Relaxed structures: Ta2Sn2S7Se

In Ta2Sn2S7Se, one S atom in 28 (site 1 of 7) was replaced by P, As or Sb. All runs used one cell of 48 atoms, in which the atoms and the lattice relaxed.

Ta2Sn2S7Se (P3m1), relaxed in optPBE-vdW (VASP):
{"group": "P3m1", "cell": {"a": 3.576, "c": 24.497}, "sites": [["S", "1b", "1/3", "2/3", 0.4396], ["S", "1b", "1/3", "2/3", 0.683], ["S", "1b", "1/3", "2/3", 0.9374], ["S", "1c", "2/3", "1/3", 0.0629], ["S", "1c", "2/3", "1/3", 0.3166], ["S", "1c", "2/3", "1/3", 0.5586], ["S", "1c", "2/3", "1/3", 0.8085], ["Se", "1b", "1/3", "2/3", 0.1905], ["Sn", "1a", 0, 0, 0.7457], ["Sn", "1a", 0, 0, 0], ["Ta", "1a", 0, 0, 0.2579], ["Ta", "1a", 0, 0, 0.4992]]}

P substituting for S (site 1 of 7) in Ta2Sn2S7Se (P3m1), 1 in 28, relaxed in r2SCAN+D3(BJ) (our DFT code):
{"group": "P3m1", "cell": {"a": 7.059, "c": 23.837}, "sites": [["P", "1a", 0, 0, 0.0651], ["S", "1a", 0, 0, 0.3175], ["S", "1a", 0, 0, 0.5621], ["S", "1c", "2/3", "1/3", 0.1909], ["S", "1c", "2/3", "1/3", 0.441], ["S", "1c", "2/3", "1/3", 0.6832], ["S", "1c", "2/3", "1/3", 0.9374], ["S", "3d", 0, 0.5, 0.5621], ["S", "3d", 0.0027, 0.5014, 0.0613], ["S", "3d", 0.1667, 0.3333, 0.4409], ["S", "3d", 0.1667, 0.3334, 0.6833], ["S", "3d", 0.167, 0.3339, 0.1911], ["S", "3d", 0.1684, 0.3367, 0.9328], ["S", "3d", 0.5003, 0.0007, 0.3176], ["Se", "1a", 0, 0, 0.8115], ["Se", "3d", 0.5, 0, 0.8116], ["Sn", "1b", "1/3", "2/3", 0.2543], ["Sn", "1b", "1/3", "2/3", 0.9972], ["Sn", "3d", 0.3262, 0.1631, 0.9991], ["Sn", "3d", 0.3333, 0.1667, 0.2539], ["Ta", "1b", "1/3", "2/3", 0.5014], ["Ta", "1b", "1/3", "2/3", 0.7434], ["Ta", "3d", 0.3333, 0.1667, 0.5014], ["Ta", "3d", 0.3336, 0.1668, 0.7432]]}

P substituting for S (site 1 of 7) in Ta2Sn2S7Se (P3m1), 1 in 28, relaxed in rVV10 (our DFT code):
{"group": "P3m1", "cell": {"a": 7.183, "c": 23.728}, "sites": [["P", "1a", 0, 0, 0.0674], ["S", "1a", 0, 0, 0.3188], ["S", "1a", 0, 0, 0.5624], ["S", "1c", "2/3", "1/3", 0.1889], ["S", "1c", "2/3", "1/3", 0.4396], ["S", "1c", "2/3", "1/3", 0.6823], ["S", "1c", "2/3", "1/3", 0.9367], ["S", "3d", 0, 0.5, 0.5624], ["S", "3d", 0.0032, 0.5016, 0.0638], ["S", "3d", 0.1667, 0.3333, 0.4396], ["S", "3d", 0.1667, 0.3333, 0.6824], ["S", "3d", 0.1669, 0.3338, 0.1891], ["S", "3d", 0.1685, 0.3369, 0.9318], ["S", "3d", 0.5004, 0.0007, 0.3189], ["Se", "1a", 0, 0, 0.8129], ["Se", "3d", 0, 0.5, 0.813], ["Sn", "1b", "1/3", "2/3", 0.254], ["Sn", "1b", "1/3", "2/3", 0.9979], ["Sn", "3d", 0.3261, 0.1631, 0], ["Sn", "3d", 0.3333, 0.1667, 0.2536], ["Ta", "1b", "1/3", "2/3", 0.5008], ["Ta", "1b", "1/3", "2/3", 0.7432], ["Ta", "3d", 0.3334, 0.1667, 0.5008], ["Ta", "3d", 0.3337, 0.1668, 0.743]]}

P substituting for S (site 1 of 7) in Ta2Sn2S7Se (P3m1), 1 in 28, relaxed in optPBE-vdW (VASP):
{"group": "P3m1", "cell": {"a": 7.149, "c": 24.442}, "sites": [["P", "1a", 0, 0, 0.0651], ["S", "1a", 0, 0, 0.317], ["S", "1a", 0, 0, 0.5608], ["S", "1c", "2/3", "1/3", 0.1912], ["S", "1c", "2/3", "1/3", 0.4415], ["S", "1c", "2/3", "1/3", 0.6842], ["S", "1c", "2/3", "1/3", 0.938], ["S", "3d", 0, 0.5, 0.5608], ["S", "3d", 0.0027, 0.5013, 0.0615], ["S", "3d", 0.1667, 0.3333, 0.4415], ["S", "3d", 0.1667, 0.3334, 0.6843], ["S", "3d", 0.1669, 0.3338, 0.1914], ["S", "3d", 0.1686, 0.3372, 0.9335], ["S", "3d", 0.5003, 0.0005, 0.3171], ["Se", "1a", 0, 0, 0.8108], ["Se", "3d", 0.5, 0.0001, 0.8109], ["Sn", "1b", "1/3", "2/3", 0.2542], ["Sn", "1b", "1/3", "2/3", 0.9977], ["Sn", "3d", 0.3262, 0.1631, 0.9992], ["Sn", "3d", 0.3333, "1/6", 0.2539], ["Ta", "1b", "1/3", "2/3", 0.501], ["Ta", "1b", "1/3", "2/3", 0.7434], ["Ta", "3d", 0.3333, 0.1667, 0.5011], ["Ta", "3d", 0.3335, 0.1668, 0.7432]]}

P substituting for S (site 1 of 7) in Ta2Sn2S7Se (P3m1), 1 in 28, relaxed in HSE06+D3(BJ) (our DFT code):
{"group": "P3m1", "cell": {"a": 6.961, "c": 22.93}, "sites": [["P", "1a", 0, 0, 0.0668], ["S", "1a", 0, 0, 0.3194], ["S", "1a", 0, 0, 0.5652], ["S", "1c", "2/3", "1/3", 0.1882], ["S", "1c", "2/3", "1/3", 0.4382], ["S", "1c", "2/3", "1/3", 0.6807], ["S", "1c", "2/3", "1/3", 0.9349], ["S", "3d", 0, 0.5, 0.5652], ["S", "3d", 0.0029, 0.5015, 0.0631], ["S", "3d", "1/6", 0.3333, 0.4381], ["S", "3d", 0.1667, 0.3333, 0.6809], ["S", "3d", 0.167, 0.3341, 0.1884], ["S", "3d", 0.1682, 0.3364, 0.9298], ["S", "3d", 0.5004, 0.0008, 0.3196], ["Se", "1a", 0, 0, 0.8152], ["Se", "3d", 0.0001, 0.5, 0.8153], ["Sn", "1b", "1/3", "2/3", 0.254], ["Sn", "1b", "1/3", "2/3", 0.9967], ["Sn", "3d", 0.3257, 0.1629, 0.999], ["Sn", "3d", 0.3333, 0.1666, 0.2535], ["Ta", "1b", "1/3", "2/3", 0.5016], ["Ta", "1b", "1/3", "2/3", 0.7441], ["Ta", "3d", 0.3333, 0.1667, 0.5016], ["Ta", "3d", 0.3337, 0.1668, 0.7439]]}

As substituting for S (site 1 of 7) in Ta2Sn2S7Se (P3m1), 1 in 28, relaxed in r2SCAN+D3(BJ) (our DFT code):
{"group": "P3m1", "cell": {"a": 7.063, "c": 23.943}, "sites": [["As", "1a", 0, 0, 0.0696], ["S", "1a", 0, 0, 0.318], ["S", "1a", 0, 0, 0.5619], ["S", "1c", "2/3", "1/3", 0.1921], ["S", "1c", "2/3", "1/3", 0.4414], ["S", "1c", "2/3", "1/3", 0.6826], ["S", "1c", "2/3", "1/3", 0.9365], ["S", "3d", 0, 0.5, 0.5619], ["S", "3d", 0.0015, 0.5007, 0.0606], ["S", "3d", 0.1667, 0.3333, 0.4413], ["S", "3d", 0.1667, 0.3334, 0.6827], ["S", "3d", 0.1673, 0.3347, 0.1925], ["S", "3d", 0.1687, 0.3373, 0.9326], ["S", "3d", 0.5006, 0.0011, 0.3183], ["Se", "1a", 0, 0, 0.8102], ["Se", "3d", 0.5, 0, 0.8103], ["Sn", "1b", "1/3", "2/3", 0.2558], ["Sn", "1b", "1/3", "2/3", 0.9973], ["Sn", "3d", 0.3276, 0.1638, 0.9978], ["Sn", "3d", 0.3334, 0.1667, 0.2549], ["Ta", "1b", "1/3", "2/3", 0.5015], ["Ta", "1b", "1/3", "2/3", 0.7424], ["Ta", "3d", 0.3333, 0.1667, 0.5016], ["Ta", "3d", 0.3335, 0.1667, 0.7423]]}

As substituting for S (site 1 of 7) in Ta2Sn2S7Se (P3m1), 1 in 28, relaxed in rVV10 (our DFT code):
{"group": "P3m1", "cell": {"a": 7.187, "c": 23.823}, "sites": [["As", "1a", 0, 0, 0.0728], ["S", "1a", 0, 0, 0.3193], ["S", "1a", 0, 0, 0.5622], ["S", "1c", "2/3", "1/3", 0.19], ["S", "1c", "2/3", "1/3", 0.44], ["S", "1c", "2/3", "1/3", 0.6817], ["S", "1c", "2/3", "1/3", 0.9356], ["S", "3d", 0.0001, 0.5, 0.5622], ["S", "3d", 0.0015, 0.5007, 0.0632], ["S", "3d", 0.1667, 0.3333, 0.4399], ["S", "3d", 0.1667, 0.3333, 0.6818], ["S", "3d", 0.1675, 0.335, 0.1904], ["S", "3d", 0.1691, 0.3381, 0.9315], ["S", "3d", 0.5008, 0.0015, 0.3197], ["Se", "1a", 0, 0, 0.8116], ["Se", "3d", 0, 0.5, 0.8117], ["Sn", "1b", "1/3", "2/3", 0.2558], ["Sn", "1b", "1/3", "2/3", 0.9984], ["Sn", "3d", 0.3275, 0.1637, 0.9984], ["Sn", "3d", 0.3334, 0.1667, 0.2546], ["Ta", "1b", "1/3", "2/3", 0.5009], ["Ta", "1b", "1/3", "2/3", 0.7422], ["Ta", "3d", 0.3333, 0.1667, 0.501], ["Ta", "3d", 0.3336, 0.1668, 0.7421]]}

As substituting for S (site 1 of 7) in Ta2Sn2S7Se (P3m1), 1 in 28, relaxed in optPBE-vdW (VASP):
{"group": "P3m1", "cell": {"a": 7.153, "c": 24.535}, "sites": [["As", "1a", 0, 0, 0.0702], ["S", "1a", 0, 0, 0.3175], ["S", "1a", 0, 0, 0.5607], ["S", "1c", "2/3", "1/3", 0.1923], ["S", "1c", "2/3", "1/3", 0.4419], ["S", "1c", "2/3", "1/3", 0.6835], ["S", "1c", "2/3", "1/3", 0.9371], ["S", "3d", 0, 0.5, 0.5607], ["S", "3d", 0.0012, 0.5006, 0.0609], ["S", "3d", 0.1667, 0.3333, 0.4419], ["S", "3d", 0.1667, 0.3334, 0.6836], ["S", "3d", 0.1673, 0.3345, 0.1926], ["S", "3d", 0.1691, 0.3382, 0.9333], ["S", "3d", 0.5005, 0.0011, 0.3178], ["Se", "1a", 0, 0, 0.8096], ["Se", "3d", 0.5, 0.0001, 0.8097], ["Sn", "1b", "1/3", "2/3", 0.2556], ["Sn", "1b", "1/3", "2/3", 0.9981], ["Sn", "3d", 0.3275, 0.1637, 0.9978], ["Sn", "3d", 0.3334, 0.1667, 0.2548], ["Ta", "1b", "1/3", "2/3", 0.5012], ["Ta", "1b", "1/3", "2/3", 0.7424], ["Ta", "3d", 0.3333, 0.1667, 0.5012], ["Ta", "3d", 0.3335, 0.1667, 0.7423]]}

As substituting for S (site 1 of 7) in Ta2Sn2S7Se (P3m1), 1 in 28, relaxed in HSE06+D3(BJ) (our DFT code):
{"group": "P3m1", "cell": {"a": 6.962, "c": 23.045}, "sites": [["As", "1a", 0, 0, 0.0719], ["S", "1a", 0, 0, 0.32], ["S", "1a", 0, 0, 0.5651], ["S", "1c", "2/3", "1/3", 0.1894], ["S", "1c", "2/3", "1/3", 0.4386], ["S", "1c", "2/3", "1/3", 0.68], ["S", "1c", "2/3", "1/3", 0.9339], ["S", "3d", 0, 0.5, 0.565], ["S", "3d", 0.0011, 0.5006, 0.0625], ["S", "3d", 0.1667, 0.3333, 0.4386], ["S", "3d", 0.1667, 0.3334, 0.6801], ["S", "3d", 0.1677, 0.3354, 0.1899], ["S", "3d", 0.1687, 0.3374, 0.9298], ["S", "3d", 0.5008, 0.0017, 0.3205], ["Se", "1a", 0, 0, 0.8137], ["Se", "3d", 0, 0.5, 0.8138], ["Sn", "1b", "1/3", "2/3", 0.2559], ["Sn", "1b", "1/3", "2/3", 0.9971], ["Sn", "3d", 0.327, 0.1635, 0.9975], ["Sn", "3d", 0.3334, 0.1667, 0.2545], ["Ta", "1b", "1/3", "2/3", 0.5017], ["Ta", "1b", "1/3", "2/3", 0.7429], ["Ta", "3d", "1/3", "1/6", 0.5018], ["Ta", "3d", 0.3336, 0.1668, 0.7427]]}

Sb substituting for S (site 1 of 7) in Ta2Sn2S7Se (P3m1), 1 in 28, relaxed in r2SCAN+D3(BJ) (our DFT code):
{"group": "P3m1", "cell": {"a": 7.07, "c": 24.163}, "sites": [["S", "1a", 0, 0, 0.32], ["S", "1a", 0, 0, 0.5618], ["S", "1c", "2/3", "1/3", 0.1952], ["S", "1c", "2/3", "1/3", 0.4425], ["S", "1c", "2/3", "1/3", 0.6814], ["S", "1c", "2/3", "1/3", 0.9338], ["S", "3d", 0.0001, 0.5, 0.5618], ["S", "3d", 0.1666, 0.3333, 0.4424], ["S", "3d", 0.1667, 0.3333, 0.6815], ["S", "3d", 0.1682, 0.3365, 0.196], ["S", "3d", 0.1698, 0.3395, 0.931], ["S", "3d", 0.5002, 0.0004, 0.0582], ["S", "3d", 0.5012, 0.0023, 0.3207], ["Sb", "1a", 0, 0, 0.0776], ["Se", "1a", 0, 0, 0.8077], ["Se", "3d", 0.5, 0, 0.8077], ["Sn", "1b", "1/3", "2/3", 0.2598], ["Sn", "1b", "1/3", "2/3", 0.9963], ["Sn", "3d", 0.329, 0.1645, 0.9941], ["Sn", "3d", 0.3337, 0.1669, 0.2578], ["Ta", "1b", "1/3", "2/3", 0.5021], ["Ta", "1b", "1/3", "2/3", 0.7405], ["Ta", "3d", 0.3334, 0.1667, 0.5021], ["Ta", "3d", 0.3335, 0.1667, 0.7404]]}

Sb substituting for S (site 1 of 7) in Ta2Sn2S7Se (P3m1), 1 in 28, relaxed in rVV10 (our DFT code):
{"group": "P3m1", "cell": {"a": 7.191, "c": 24.016}, "sites": [["S", "1a", 0, 0, 0.3209], ["S", "1a", 0, 0, 0.5621], ["S", "1c", "2/3", "1/3", 0.1926], ["S", "1c", "2/3", "1/3", 0.441], ["S", "1c", "2/3", "1/3", 0.6806], ["S", "1c", "2/3", "1/3", 0.9327], ["S", "3d", 0.0001, 0.5001, 0.5621], ["S", "3d", 0.1666, 0.3332, 0.6807], ["S", "3d", 0.1666, 0.3333, 0.4409], ["S", "3d", 0.1689, 0.3377, 0.1934], ["S", "3d", 0.1712, 0.3424, 0.9299], ["S", "3d", 0.5003, 0.0006, 0.0614], ["S", "3d", 0.5017, 0.0035, 0.322], ["Sb", "1a", 0, 0, 0.0819], ["Se", "1a", 0, 0, 0.8094], ["Se", "3d", 0.0001, 0.5001, 0.8093], ["Sn", "1b", "1/3", "2/3", 0.2601], ["Sn", "1b", "1/3", "2/3", 0.9986], ["Sn", "3d", 0.3288, 0.1644, 0.9944], ["Sn", "3d", 0.3337, 0.1669, 0.2569], ["Ta", "1b", "1/3", "2/3", 0.5014], ["Ta", "1b", "1/3", "2/3", 0.7404], ["Ta", "3d", 0.3334, 0.1667, 0.5015], ["Ta", "3d", 0.3336, 0.1668, 0.7404]]}

Sb substituting for S (site 1 of 7) in Ta2Sn2S7Se (P3m1), 1 in 28, relaxed in optPBE-vdW (VASP):
{"group": "P3m1", "cell": {"a": 7.159, "c": 24.729}, "sites": [["S", "1a", 0, 0, 0.3192], ["S", "1a", 0, 0, 0.5605], ["S", "1c", "2/3", "1/3", 0.195], ["S", "1c", "2/3", "1/3", 0.4427], ["S", "1c", "2/3", "1/3", 0.6824], ["S", "1c", "2/3", "1/3", 0.9346], ["S", "3d", 0, 0.5, 0.5605], ["S", "3d", 0.1667, 0.3333, 0.4427], ["S", "3d", "1/6", 0.3333, 0.6825], ["S", "3d", 0.1681, 0.3362, 0.1955], ["S", "3d", 0.1709, 0.3418, 0.9319], ["S", "3d", 0.5001, 0.0003, 0.0593], ["S", "3d", 0.5011, 0.0022, 0.3199], ["Sb", "1a", 0, 0, 0.0786], ["Se", "1a", 0, 0, 0.8074], ["Se", "3d", 0.5, 0, 0.8073], ["Sn", "1b", "1/3", "2/3", 0.2592], ["Sn", "1b", "1/3", "2/3", 0.998], ["Sn", "3d", 0.3288, 0.1644, 0.9944], ["Sn", "3d", 0.3337, 0.1668, 0.2573], ["Ta", "1b", "1/3", "2/3", 0.5015], ["Ta", "1b", "1/3", "2/3", 0.7406], ["Ta", "3d", 0.3334, 0.1667, 0.5016], ["Ta", "3d", 0.3334, 0.1667, 0.7405]]}

Sb substituting for S (site 1 of 7) in Ta2Sn2S7Se (P3m1), 1 in 28, relaxed in HSE06+D3(BJ) (our DFT code):
{"group": "P3m1", "cell": {"a": 6.964, "c": 23.252}, "sites": [["S", "1a", 0, 0, 0.3215], ["S", "1a", 0, 0, 0.5649], ["S", "1c", "2/3", "1/3", 0.192], ["S", "1c", "2/3", "1/3", 0.4397], ["S", "1c", "2/3", "1/3", 0.6788], ["S", "1c", "2/3", "1/3", 0.9313], ["S", "3d", 0.0001, 0.5001, 0.5649], ["S", "3d", 0.1666, 0.3333, 0.4395], ["S", "3d", 0.1667, 0.3333, 0.6789], ["S", "3d", 0.1692, 0.3384, 0.1931], ["S", "3d", 0.1703, 0.3406, 0.9284], ["S", "3d", 0.5008, 0.0017, 0.0606], ["S", "3d", 0.5019, 0.0038, 0.3227], ["Sb", "1a", 0, 0, 0.0803], ["Se", "1a", 0, 0, 0.8113], ["Se", "3d", 0.0001, 0.5, 0.8112], ["Sn", "1b", "1/3", "2/3", 0.2603], ["Sn", "1b", "1/3", "2/3", 0.9969], ["Sn", "3d", 0.3283, 0.1641, 0.9938], ["Sn", "3d", 0.3338, 0.1669, 0.257], ["Ta", "1b", "1/3", "2/3", 0.5022], ["Ta", "1b", "1/3", "2/3", 0.741], ["Ta", "3d", 0.3333, 0.1666, 0.5023], ["Ta", "3d", 0.3335, 0.1667, 0.7409]]}
